Relaxed structures: LaCN2F

In LaCN2F, a fraction x of the C atoms was replaced by Ge. Every composition used one cell of 10 atoms with 2 of these sites, and the atoms and the lattice relaxed.

LaCN2F (Cmcm), relaxed in vdW-DF-C09 (SIESTA):
{"group": "Cmcm", "cell": {"a": 3.865, "b": 8.694, "c": 7.761}, "sites": [["C", "4a", 0, 0, 0], ["F", "4c", 0, 0.42, 0.25], ["La", "4c", 0, 0.2778, 0.75], ["N", "8f", 0, 0.1361, 0.0531]]}

La2GeCN4F2 (C2/m), relaxed in PBEsol (our DFT code):
{"group": "C2/m", "cell": {"a": 10.197, "b": 3.705, "c": 7.611, "beta": 94.71}, "sites": [["C", "2c", 0, 0, 0.5], ["F", "4i", 0.1022, 0.5, 0.2242], ["Ge", "2a", 0, 0, 0], ["La", "4i", 0.2292, 0.5, 0.7468], ["N", "4i", 0.1208, 0, 0.532], ["N", "4i", 0.1517, 0, 0.9283]]}

La2GeCN4F2 (C2/m), relaxed in vdW-DF-C09 (SIESTA):
{"group": "C2/m", "cell": {"a": 10.124, "b": 3.74, "c": 7.594, "beta": 94.23}, "sites": [["C", "2c", 0, 0, 0.5], ["F", "4i", 0.0938, 0.5, 0.2252], ["Ge", "2a", 0, 0, 0], ["La", "4i", 0.2277, 0.5, 0.7459], ["N", "4i", 0.1241, 0, 0.5314], ["N", "4i", 0.1561, 0, 0.9303]]}

LaGeN2F (Cmcm), relaxed in PBEsol (our DFT code):
{"group": "Cmcm", "cell": {"a": 3.667, "b": 10.896, "c": 7.652}, "sites": [["F", "4c", 0, 0.4085, 0.25], ["Ge", "4a", 0, 0, 0], ["La", "4c", 0, 0.2614, 0.75], ["N", "8f", 0, 0.1503, 0.0548]]}

LaGeN2F (Cmcm), relaxed in vdW-DF-C09 (SIESTA):
{"group": "Cmcm", "cell": {"a": 3.686, "b": 10.938, "c": 7.656}, "sites": [["F", "4c", 0, 0.4128, 0.25], ["Ge", "4a", 0, 0, 0], ["La", "4c", 0, 0.2621, 0.75], ["N", "8f", 0, 0.1522, 0.0536]]}
